Relaxed structures: FeNiC2O6

In FeNiC2O6, every C atom was replaced by Si or Ge. Each began in the structure of FeNiC2O6, and the atoms and the lattice relaxed within its symmetry.

FeNiC2O6 (R-3), spin-polarized, not the ground state, relaxed in PBE (VASP):
{"group": "R-3", "cell": {"a": 4.681, "c": 15.109}, "sites": [["C", "6c", 0, 0, 0.2492], ["Fe", "3a", 0, 0, 0], ["Ni", "3b", 0, 0, 0.5], ["O", "18f", 0.0008, 0.2779, 0.2494]]}
